Crystal record: SrCaCoMoO6 (I-4)

This crystal was derived from Sr2CoMoO6 (I4/m) by replacing 50% of the Sr by Ca in an ordered pattern.

How was it computed?
r2SCAN: meta-GGA DFT (VASP), gave the structure
PBEsol: plane-wave DFT (VASP), relaxed for itself
SevenNet-0: machine-learned potential, relaxed for itself

Computing times, on virtual CPUs of a shared AMD EPYC server
Method | k-points | One run
r2SCAN (VASP) | 8×8×8 | not given
PBEsol (VASP) | 8×8×8 | not given
MS-PBEl (VASP) | 8×8×8 | not given
r2SCAN+rVV10 (VASP) | 8×8×8 | not given
HSE06 (VASP) | 5×5×5 | not given
SevenNet-0 | n/a | under 1 s on 1 CPU
PBEsol+DMFT (w2dynamics) | 8×8×8 | 27 min on 8 CPUs
One run is the wall time to compute the 10-atom cell from scratch, at fixed geometry with those k-points, plus any analysis of its bands, orbitals and charges, which differs between methods. DMFT's k-points and times are for primitive cells, which can have fewer atoms, and one run covers its bands and all the iterations of its loop.

A machine-learned potential finds that this structure, once disturbed, distorts and gains at least 12 meV per atom. r2SCAN often misses the gap of magnetic compounds like this one. Optical values are for the mean permittivity over polarisations, from direct transitions, broadened by 0.1 eV or more, and lack excitons, local fields and phonons. They have a k-mesh of their own (12×12×12), which can leave them a few per cent off. Free electrons have Gaussian fillings of 0.2 eV here, and an assumed damping of 0.1 eV. In tests on transparent crystals, the index at 589 nm was typically 11% too high in PBEsol and 6% too high in r2SCAN. In tests on known metals, the reflectance of orange or red light was typically 5 points off, but up to 30 in coloured ones such as copper and gold. Where d or f shells are partly filled, semilocal DFT can put their empty levels several eV too low, or make an insulator a metal, and the spectrum is then far off. The spins were started parallel, and another order may lie lower.

What does the calculation predict?
Property | r2SCAN | PBEsol | SevenNet-0
Formation energy (eV/atom) | −2.535 | −2.320 | n/a
Spin moment per atom (μB) | 0.30 | 0.30 | n/a
Volume per atom (Å³) | 11.85 | 11.58 | 12.43
Reflectance at 589 nm (%) | 16.5 | 14.1 | n/a
Refractive index at 589 nm | 2.19 | 2.05 | n/a

It has no band gap in r2SCAN, and the states at the Fermi level are mainly Co d. MS-PBEl in the program VASP disagrees on the spin moment per atom, giving 0.10 μB. Dynamical mean-field theory (PBEsol+DMFT in w2dynamics; U = 8.1 eV and J = 0.88 eV on Co d; U = 3.7 eV and J = 0.53 eV on Mo d; a static U of 8 eV on O p) describes the paramagnet at 600 K. Such results depend on U and J, and a gap is typically 0.6 eV off. The paramagnet is an insulator, whose states are 68% Co and Mo d just below the gap and 70% just above. It has a gap of about 1.4 eV and unscreened d moments of up to 2.8 μB.

What is known of its stability?
At 0 K, SevenNet-0 finds it unstable, with imaginary vibration at the zone centre (down to 102i cm⁻¹).

Where are the atoms?
data_SrCaCoMoO6
_symmetry_space_group_name_H-M 'I-4'
_symmetry_Int_Tables_number 82
_cell_length_a 5.413
_cell_length_b 5.413
_cell_length_c 8.091
_cell_angle_alpha 90
_cell_angle_beta 90
_cell_angle_gamma 90
loop_
_atom_site_label
_atom_site_fract_x
_atom_site_fract_y
_atom_site_fract_z
O1 0 0 0.2618
O2 0.2005 0.3113 0.0098
Co1 0 0 0
Ca1 0 0.5 0.25
Sr1 0.5 0 0.25
Mo1 0 0 0.5